Relaxed structures: Ti2ZrNbSi8

In Ti2ZrNbSi8, one Si atom in 32 (site 3 of 6) was replaced by Ge, As or Sb. All runs used one cell of 48 atoms, in which the atoms and the lattice relaxed.

Ti2ZrNbSi8 (Cm), relaxed in PBEsol:
{"group": "Cm", "cell": {"a": 7.114, "b": 7.193, "c": 7.105, "beta": 104.49}, "sites": [["Nb", "2a", 0.0532, 0.5, 0.2143], ["Si", "2a", 0.2171, 0.5, 0.8703], ["Si", "2a", 0.2182, 0, 0.8699], ["Si", "2a", 0.3765, 0.5, 0.5108], ["Si", "2a", 0.379, 0, 0.5114], ["Si", "4b", 0.1273, 0.2512, 0.5095], ["Si", "4b", 0.2758, 0.2499, 0.1031], ["Ti", "4b", 0.4489, 0.2497, 0.7946], ["Zr", "2a", 0.0523, 0, 0.2089]]}

Ge substituting for Si (site 3 of 6) in Ti2ZrNbSi8 (Cm), 1 in 32, relaxed in PBEsol:
48
Lattice="0 5.3409 6.8943 7.1976 -1.7802 6.8942 7.1976 1.7802 -6.8942" pbc="T T T"
Si 7.198 1.783 -3.511
Nb 7.198 3.563 -1.474
Si 5.399 1.78 -0.708
Si 8.996 1.78 -0.708
Si 3.594 1.775 0.887
Si 7.198 1.784 0.896
Si 10.801 1.775 0.887
Si 7.198 5.337 0.9
Ti 1.816 -0.013 1.425
Ti 5.392 -0.002 1.418
Ti 9.003 -0.002 1.418
Ti 12.579 -0.013 1.425
Ti 5.398 3.56 1.417
Ti 8.997 3.56 1.417
Si 3.599 -0.009 3.372
Si 7.198 0.009 3.367
Si 10.796 -0.009 3.372
Si 1.795 1.782 3.391
Si 5.405 1.782 3.379
Si 8.99 1.782 3.379
Si 12.6 1.782 3.391
Si 3.6 3.571 3.375
Si 7.198 3.553 3.366
Si 10.795 3.571 3.375
Si 5.388 5.339 3.385
Si 9.007 5.339 3.385
Nb 7.198 1.788 5.399
Nb 3.603 5.341 5.418
Nb 10.792 5.341 5.418
Zr 3.595 1.784 5.453
Zr 10.8 1.784 5.453
Zr 7.198 5.339 5.455
Si 5.382 0 6.143
Si 9.013 0 6.143
Si 1.796 3.563 6.186
Si 5.402 3.558 6.186
Si 8.993 3.558 6.186
Si 12.599 3.563 6.186
Ge 7.198 0.002 7.811
Si 3.599 3.564 7.783
Si 7.198 3.555 7.797
Si 10.796 3.564 7.783
Ti 5.387 1.79 8.318
Ti 9.008 1.79 8.318
Si 7.198 1.778 10.271
Si 5.387 3.562 10.277
Si 9.009 3.562 10.277
Zr 7.198 3.557 12.339

Ge substituting for Si (site 3 of 6) in Ti2ZrNbSi8 (Cm), 1 in 32, relaxed in r2SCAN:
48
Lattice="0 5.358 6.996 7.213 -1.7865 6.9964 7.213 1.7865 -6.9964" pbc="T T T"
Si 7.213 1.791 -3.564
Nb 7.213 3.574 -1.51
Si 5.41 1.786 -0.692
Si 9.016 1.786 -0.692
Si 3.601 1.78 0.878
Si 7.213 1.792 0.882
Si 10.825 1.78 0.878
Si 7.213 5.353 0.89
Ti 1.819 -0.014 1.46
Ti 5.404 -0.002 1.451
Ti 9.022 -0.002 1.451
Ti 12.607 -0.014 1.46
Ti 5.409 3.572 1.45
Ti 9.017 3.572 1.45
Si 3.607 -0.011 3.421
Si 7.213 0.01 3.416
Si 10.819 -0.011 3.421
Si 1.797 1.787 3.439
Si 5.418 1.788 3.427
Si 9.008 1.788 3.427
Si 12.629 1.787 3.439
Si 3.608 3.583 3.424
Si 7.213 3.563 3.415
Si 10.818 3.583 3.424
Si 5.399 5.356 3.432
Si 9.027 5.356 3.432
Zr 3.603 1.789 5.523
Nb 7.213 1.793 5.462
Zr 10.823 1.789 5.523
Nb 3.611 5.358 5.483
Zr 7.213 5.356 5.525
Nb 10.815 5.358 5.483
Si 5.393 -0.001 6.261
Si 9.033 -0.001 6.261
Si 1.799 3.574 6.304
Si 5.415 3.569 6.304
Si 9.011 3.569 6.304
Si 12.627 3.574 6.304
Ge 7.213 0.003 7.903
Si 3.607 3.577 7.872
Si 7.213 3.565 7.889
Si 10.819 3.577 7.872
Ti 5.398 1.796 8.455
Ti 9.028 1.796 8.455
Si 7.213 1.781 10.422
Si 5.397 3.574 10.427
Si 9.029 3.574 10.427
Zr 7.213 3.568 12.509

As substituting for Si (site 3 of 6) in Ti2ZrNbSi8 (Cm), 1 in 32, relaxed in PBEsol:
48
Lattice="0 5.3439 6.9092 7.1876 -1.7821 6.9098 7.1876 1.7821 -6.9098" pbc="T T T"
Si 7.188 1.786 -3.496
Nb 7.188 3.569 -1.459
Si 5.391 1.78 -0.705
Si 8.984 1.78 -0.705
Si 3.578 1.776 0.883
Si 7.188 1.783 0.9
Si 10.797 1.776 0.883
Si 7.188 5.333 0.915
Ti 1.796 0.001 1.439
Ti 5.378 -0.001 1.427
Ti 8.997 -0.001 1.427
Ti 12.579 0.001 1.439
Ti 5.387 3.56 1.424
Ti 8.988 3.56 1.424
Si 3.591 -0.008 3.381
Si 7.188 0.01 3.373
Si 10.784 -0.008 3.381
Si 1.788 1.782 3.412
Si 5.394 1.785 3.385
Si 8.981 1.785 3.385
Si 12.587 1.782 3.412
Si 3.592 3.572 3.38
Si 7.188 3.555 3.374
Si 10.783 3.572 3.38
Si 5.381 5.34 3.392
Si 8.994 5.34 3.392
Nb 7.188 1.781 5.408
Nb 3.601 5.338 5.425
Nb 10.774 5.338 5.425
Zr 3.584 1.793 5.465
Zr 10.791 1.793 5.465
Zr 7.188 5.34 5.47
Si 5.351 -0.002 6.089
Si 9.024 -0.002 6.089
Si 1.791 3.569 6.214
Si 5.397 3.559 6.206
Si 8.978 3.559 6.206
Si 12.584 3.569 6.214
As 7.188 0 7.764
Si 3.595 3.566 7.804
Si 7.188 3.565 7.82
Si 10.781 3.566 7.804
Ti 5.402 1.777 8.345
Ti 8.973 1.777 8.345
Si 7.188 1.774 10.313
Si 5.38 3.562 10.298
Si 8.995 3.562 10.298
Zr 7.188 3.565 12.37

As substituting for Si (site 3 of 6) in Ti2ZrNbSi8 (Cm), 1 in 32, relaxed in r2SCAN:
48
Lattice="0 5.3607 7.0181 7.2016 -1.7883 7.0192 7.2016 1.7883 -7.0192" pbc="T T T"
Si 7.202 1.794 -3.549
Nb 7.202 3.579 -1.493
Si 5.4 1.786 -0.689
Si 9.003 1.786 -0.689
Si 3.584 1.781 0.872
Si 7.202 1.79 0.888
Si 10.82 1.781 0.872
Si 7.202 5.35 0.906
Ti 1.8 -0.001 1.481
Ti 5.387 -0.001 1.463
Ti 9.016 -0.001 1.463
Ti 12.603 -0.001 1.481
Ti 5.396 3.573 1.46
Ti 9.008 3.573 1.46
Si 3.599 -0.01 3.435
Si 7.202 0.009 3.424
Si 10.804 -0.01 3.435
Si 5.405 1.791 3.434
Si 8.998 1.791 3.434
Si 3.599 3.585 3.435
Si 7.202 3.567 3.425
Si 10.804 3.585 3.435
Si 5.39 5.358 3.444
Si 9.013 5.358 3.444
Si 1.789 1.788 3.465
Si 12.614 1.788 3.465
Zr 3.591 1.799 5.54
Nb 7.202 1.785 5.468
Zr 10.812 1.799 5.54
Nb 3.608 5.355 5.495
Zr 7.202 5.357 5.545
Nb 10.795 5.355 5.495
Si 5.361 -0.003 6.211
Si 9.042 -0.003 6.211
Si 1.794 3.58 6.339
Si 5.409 3.569 6.332
Si 8.994 3.569 6.332
Si 12.609 3.58 6.339
As 7.202 0.001 7.855
Si 3.602 3.579 7.899
Si 7.202 3.574 7.921
Si 10.801 3.579 7.899
Ti 5.41 1.785 8.496
Ti 8.993 1.785 8.496
Si 7.202 1.774 10.476
Si 5.389 3.574 10.458
Si 9.014 3.574 10.458
Zr 7.202 3.574 12.549

Sb substituting for Si (site 3 of 6) in Ti2ZrNbSi8 (Cm), 1 in 32, relaxed in PBEsol:
48
Lattice="0 5.3639 6.933 7.2191 -1.785 6.9307 7.2191 1.785 -6.9307" pbc="T T T"
Si 7.219 1.775 -3.502
Nb 7.219 3.58 -1.482
Si 5.424 1.787 -0.704
Si 9.014 1.787 -0.704
Si 3.595 1.782 0.86
Si 7.219 1.789 0.909
Si 10.843 1.782 0.86
Si 7.219 5.351 0.925
Ti 5.394 0 1.436
Ti 9.044 0 1.436
Ti 5.408 3.574 1.43
Ti 9.03 3.574 1.43
Ti 1.865 -0.047 1.462
Ti 12.573 -0.047 1.462
Si 3.61 -0.009 3.404
Si 7.219 0.01 3.371
Si 10.828 -0.009 3.404
Si 1.813 1.792 3.429
Si 5.415 1.794 3.392
Si 9.023 1.794 3.392
Si 12.626 1.792 3.429
Si 3.618 3.588 3.406
Si 7.219 3.57 3.382
Si 10.82 3.588 3.406
Si 5.404 5.352 3.415
Si 9.034 5.352 3.415
Nb 7.219 1.793 5.398
Zr 3.592 1.806 5.488
Zr 10.846 1.806 5.488
Nb 3.629 5.35 5.454
Nb 10.809 5.35 5.454
Zr 7.219 5.353 5.494
Si 5.346 -0.005 6.024
Si 9.092 -0.005 6.024
Si 1.794 3.582 6.237
Si 5.427 3.565 6.236
Si 9.011 3.565 6.236
Si 12.645 3.582 6.237
Si 3.608 3.582 7.817
Si 10.83 3.582 7.817
Sb 7.219 0.013 7.851
Si 7.219 3.584 7.859
Ti 5.355 1.84 8.393
Ti 9.083 1.84 8.393
Si 7.219 1.802 10.347
Si 5.394 3.582 10.339
Si 9.044 3.582 10.339
Zr 7.219 3.572 12.394

Sb substituting for Si (site 3 of 6) in Ti2ZrNbSi8 (Cm), 1 in 32, relaxed in r2SCAN:
48
Lattice="0 5.3815 7.0413 7.2348 -1.7909 7.039 7.2348 1.7909 -7.039" pbc="T T T"
Si 7.235 1.783 -3.557
Nb 7.235 3.59 -1.52
Si 5.436 1.793 -0.69
Si 9.033 1.793 -0.69
Si 3.604 1.787 0.848
Si 10.866 1.787 0.848
Si 7.235 1.797 0.894
Si 7.235 5.366 0.913
Ti 1.868 -0.047 1.502
Ti 5.408 0.001 1.472
Ti 9.062 0.001 1.472
Ti 12.601 -0.047 1.502
Ti 5.421 3.586 1.466
Ti 9.049 3.586 1.466
Si 7.235 0.01 3.424
Si 5.429 1.8 3.442
Si 9.041 1.8 3.442
Si 7.235 3.58 3.435
Si 3.618 -0.011 3.457
Si 10.851 -0.011 3.457
Si 1.813 1.798 3.481
Si 12.656 1.798 3.481
Si 3.625 3.601 3.459
Si 10.844 3.601 3.459
Si 5.415 5.37 3.467
Si 9.055 5.37 3.467
Nb 7.235 1.797 5.46
Nb 3.637 5.367 5.522
Nb 10.833 5.367 5.522
Zr 3.6 1.812 5.56
Zr 10.87 1.812 5.56
Zr 7.235 5.371 5.569
Si 5.355 -0.007 6.148
Si 9.115 -0.007 6.148
Si 1.797 3.594 6.361
Si 5.44 3.575 6.36
Si 9.029 3.575 6.36
Si 12.672 3.594 6.361
Si 3.616 3.597 7.912
Si 10.853 3.597 7.912
Sb 7.235 0.015 7.956
Si 7.235 3.596 7.956
Ti 5.366 1.849 8.542
Ti 9.103 1.849 8.542
Si 7.235 1.805 10.509
Si 5.406 3.596 10.498
Si 9.064 3.596 10.498
Zr 7.235 3.582 12.573
